Relaxed structures: Nb13Au3

One point defect at a time was put into Nb13Au3: Au-on-Nb antisite (site 2 of 7); Au vacancy (next to 3 Au and 11 Nb). The perfect cell has 32 atoms. Its lattice was held, and the atoms relaxed.

Nb13Au3 (Amm2), relaxed in r2SCAN:
{"group": "Amm2", "cell": {"a": 6.706, "b": 9.259, "c": 9.206}, "sites": [["Au", "2b", 0.5, 0, 0.4963], ["Au", "4c", 0.2441, 0, 0.7561], ["Nb", "2a", 0, 0, 0.4986], ["Nb", "2a", 0, 0, 0.9997], ["Nb", "2b", 0.5, 0, 0.0144], ["Nb", "4c", 0.2487, 0, 0.2523], ["Nb", "4d", 0, 0.239, 0.2498], ["Nb", "4e", 0.5, 0.2484, 0.7491], ["Nb", "8f", 0.2466, 0.2473, 0.0045]]}

Nb13Au3 (Amm2), relaxed in PBEsol:
{"group": "Amm2", "cell": {"a": 6.661, "b": 9.153, "c": 9.137}, "sites": [["Au", "2b", 0.5, 0, 0.4968], ["Au", "4c", 0.2458, 0, 0.7557], ["Nb", "2a", 0, 0, 0.4988], ["Nb", "2a", 0, 0, 0.9994], ["Nb", "2b", 0.5, 0, 0.0135], ["Nb", "4c", 0.2482, 0, 0.2527], ["Nb", "4d", 0, 0.2391, 0.2496], ["Nb", "4e", 0.5, 0.2499, 0.2495], ["Nb", "8f", 0.2463, 0.2468, 0.0045]]}

A neutral Au-on-Nb antisite (site 2 of 7) in Nb13Au3 (Amm2), 32-atom cell, relaxed in r2SCAN:
{"group": "Imm2", "cell": {"a": 9.259, "b": 13.412, "c": 9.206}, "sites": [["Au", "2a", 0, 0, 0.4987], ["Au", "4d", 0, 0.1247, 0.7555], ["Au", "4d", 0, 0.2573, 0.4988], ["Au", "4d", 0, 0.3788, 0.7576], ["Nb", "2a", 0, 0, 0.0023], ["Nb", "2b", 0, 0.5, 0.4976], ["Nb", "2b", 0, 0.5, 0.9996], ["Nb", "4c", 0.2375, 0, 0.2504], ["Nb", "4c", 0.2429, 0.5, 0.2475], ["Nb", "4d", 0, 0.1273, 0.2558], ["Nb", "4d", 0, 0.2498, 0.008], ["Nb", "4d", 0, 0.3768, 0.2495], ["Nb", "8e", 0.2434, 0.1212, 0.0046], ["Nb", "8e", 0.2482, 0.2485, 0.2478], ["Nb", "8e", 0.2488, 0.3733, 0.0072]]}

A neutral Au-on-Nb antisite (site 2 of 7) in Nb13Au3 (Amm2), 32-atom cell, relaxed in PBEsol:
{"group": "Imm2", "cell": {"a": 9.153, "b": 13.322, "c": 9.137}, "sites": [["Au", "2a", 0, 0, 0.501], ["Au", "4d", 0, 0.125, 0.2453], ["Au", "4d", 0, 0.2575, 0.5008], ["Au", "4d", 0, 0.3784, 0.2422], ["Nb", "2a", 0, 0, 0.9983], ["Nb", "2b", 0, 0.5, 0.0002], ["Nb", "2b", 0, 0.5, 0.5021], ["Nb", "4c", 0.2373, 0, 0.7491], ["Nb", "4c", 0.2428, 0.5, 0.753], ["Nb", "4d", 0, 0.1272, 0.7441], ["Nb", "4d", 0, 0.2497, 0.9923], ["Nb", "4d", 0, 0.3769, 0.7504], ["Nb", "8e", 0.2431, 0.1211, 0.9954], ["Nb", "8e", 0.2472, 0.2486, 0.752], ["Nb", "8e", 0.2486, 0.3732, 0.9929]]}

A neutral Au vacancy (next to 3 Au and 11 Nb) in Nb13Au3 (Amm2), 32-atom cell, relaxed in r2SCAN:
31
Lattice="0 0 -9.2058 0 -9.2594 0 -6.706 4.6297 4.6029" pbc="T T T"
Nb -3.326 -6.917 -6.92
Au -1.565 -4.63 -6.87
Nb -3.326 -2.343 -6.92
Nb -1.653 0 -6.89
Nb -1.656 -6.918 -4.556
Nb -5.042 -2.381 -4.605
Nb -1.656 -2.341 -4.556
Nb -6.59 0 -4.562
Au -3.393 0 -4.602
Nb -0.044 0 -4.601
Nb -5.042 2.381 -4.605
Nb -3.324 -4.63 -4.463
Nb -0.026 -6.836 -2.292
Nb -5.028 -4.63 -2.275
Nb -1.677 -4.63 -2.277
Nb -6.658 -2.393 -2.313
Nb -0.026 -2.423 -2.292
Nb -3.438 -2.232 -2.332
Nb -3.438 2.232 -2.332
Nb -6.658 2.393 -2.313
Au -1.696 0 -2.225
Nb -6.61 0 -0.083
Nb -1.659 -6.961 0.034
Au -3.349 -4.63 0.004
Nb -1.659 -2.298 0.034
Nb -0.026 0 0.006
Nb -5.065 -2.327 0.077
Nb -3.433 0 0.111
Nb -5.065 2.327 0.077
Nb -5.032 0 2.331
Au -5.08 -4.63 2.37

A neutral Au vacancy (next to 3 Au and 11 Nb) in Nb13Au3 (Amm2), 32-atom cell, relaxed in PBEsol:
31
Lattice="0 0 -9.1372 0 -9.1532 0 -6.6608 4.5766 4.5686" pbc="T T T"
Nb -3.306 -6.85 -6.868
Nb -3.306 -2.304 -6.868
Au -1.57 -4.577 -6.819
Nb -1.643 0 -6.833
Nb -5.011 -2.358 -4.571
Au -3.375 0 -4.553
Nb -0.038 0 -4.568
Nb -5.011 2.358 -4.571
Nb -1.643 -6.836 -4.523
Nb -1.643 -2.317 -4.523
Nb -6.548 0 -4.526
Nb -3.304 -4.577 -4.435
Nb -0.022 -6.758 -2.277
Nb -4.996 -4.577 -2.255
Nb -1.665 -4.577 -2.258
Nb -6.613 -2.363 -2.296
Nb -0.022 -2.395 -2.277
Nb -3.416 -2.213 -2.313
Nb -3.416 2.213 -2.313
Nb -6.613 2.363 -2.296
Au -1.68 0 -2.213
Nb -6.568 0 -0.084
Nb -1.645 -6.886 0.031
Au -3.326 -4.577 0.007
Nb -1.645 -2.267 0.031
Nb -0.022 0 0.007
Nb -5.031 -2.295 0.074
Nb -3.405 0 0.101
Nb -5.031 2.295 0.074
Au -5.039 -4.577 2.349
Nb -4.997 0 2.318
